Computed properties of TiGeSi2O8 (C2)

TiGeSi2O8 was modelled from GeSiO4 (C2221; itself made from SiO2 by substitution) by replacing 50% of the Ge by Ti in an ordered pattern.

The geometry is from r2SCAN (our DFT code, 500 eV cutoff) under symmetry constraints. Single-point runs followed with the hybrid HSE03 (VASP). Values from PBEsol (our DFT code) follow a separate relaxation.

Computing times, on virtual CPUs of a shared Intel Xeon (Granite Rapids) server
Method | k-points | One run
r2SCAN (our DFT code) | 5×5×4 | 1.9 min on 1 CPU
PBEsol (our DFT code) | 5×5×4 | 75 s on 1 CPU
r2SCAN+D3(BJ)-ATM (our DFT code) | 5×5×4 | 91 s on 1 CPU
HSE03 (VASP) | 3×3×2 | not given
One run is the wall time to compute the 12-atom cell from scratch, at fixed geometry with those k-points, plus any analysis of its bands, orbitals and charges, which differs between methods.

{"space_group": "C2 (No. 5)", "abc_angstrom": [7.293, 7.278, 7.151], "angles": [90, 90.87, 90], "sites": [["O", "4c", 0.0623, 0.1729, 0.2003], ["O", "4c", 0.0607, 0.8256, 0.3096], ["O", "4c", 0.3179, 0.0498, 0.4391], ["O", "4c", 0.3116, 0.9505, 0.0776], ["Si", "4c", 0.19, 0.9996, 0.2587], ["Ti", "2a", 0, 0.3108, 0], ["Ge", "2b", 0, 0.6925, 0.5]]}

Property | Method and value
Band gap (eV) | r2SCAN gives 4.96, HSE03 gives 6.00, PBEsol gives 4.47
Formation energy (eV/atom) | r2SCAN gives −2.721, PBEsol gives −2.573
Volume per atom (Å³) | r2SCAN gives 15.81, PBEsol gives 16.53
Mean static permittivity | r2SCAN gives 4.9
Bulk modulus (GPa) | PBEsol gives 9
Harmonic-mean hole mass (m_e) | r2SCAN gives 2.58

In r2SCAN the valence edge is mainly O p; the conduction edge is mainly Ti d. Local-orbital PBEsol+U in the program SIESTA disagrees on the volume per atom, giving 14.20 Å³. The force field rigid-ion Morse has no result, as it relaxes the crystal to another structure.

At 0 K, r2SCAN finds no imaginary vibration at the zone centre, though PBEsol finds a vibration that is very soft or unstable.